Relaxed structures: ZnGeAs2

The crystal structure of ZnGeAs2 was changed from I-42d to P-4m2 or R3m. The composition was held, and the atoms and the lattice relaxed within each structure's symmetry.

ZnGeAs2 (I-42d), relaxed in PBE (GPAW):
{"group": "I-42d", "cell": {"a": 5.75, "c": 11.365}, "sites": [["As", "8d", 0.2498, 0.75, 0.125], ["Ge", "4b", 0, 0, 0.5], ["Zn", "4a", 0, 0, 0]]}

ZnGeAs2 (I-42d), relaxed in PBE+rVV10L (VASP):
{"group": "I-42d", "cell": {"a": 5.726, "c": 11.314}, "sites": [["As", "8d", 0.2497, 0.75, 0.125], ["Ge", "4b", 0, 0, 0.5], ["Zn", "4a", 0, 0, 0]]}

ZnGeAs2 (P-4m2), relaxed in PBE (GPAW):
{"group": "P-4m2", "cell": {"a": 4.044, "c": 5.743}, "sites": [["As", "2g", 0, 0.5, 0.2421], ["Ge", "1d", 0, 0, 0.5], ["Zn", "1b", 0.5, 0.5, 0]]}

ZnGeAs2 (P-4m2), relaxed in PBE+rVV10L (VASP):
{"group": "P-4m2", "cell": {"a": 4.027, "c": 5.718}, "sites": [["As", "2g", 0, 0.5, 0.242], ["Ge", "1d", 0, 0, 0.5], ["Zn", "1b", 0.5, 0.5, 0]]}

ZnGeAs2 (R3m), relaxed in PBE (GPAW):
{"group": "R3m", "cell": {"a": 4.075, "c": 19.765}, "sites": [["As", "3a", 0, 0, 0.3787], ["As", "3a", 0, 0, 0.87], ["Ge", "3a", 0, 0, 0.9926], ["Zn", "3a", 0, 0, 0.5086]]}

ZnGeAs2 (R3m), relaxed in PBE+rVV10L (VASP):
{"group": "R3m", "cell": {"a": 4.06, "c": 19.661}, "sites": [["As", "3a", 0, 0, 0.1302], ["As", "3a", 0, 0, 0.6211], ["Ge", "3a", 0, 0, 0.0073], ["Zn", "3a", 0, 0, 0.4913]]}
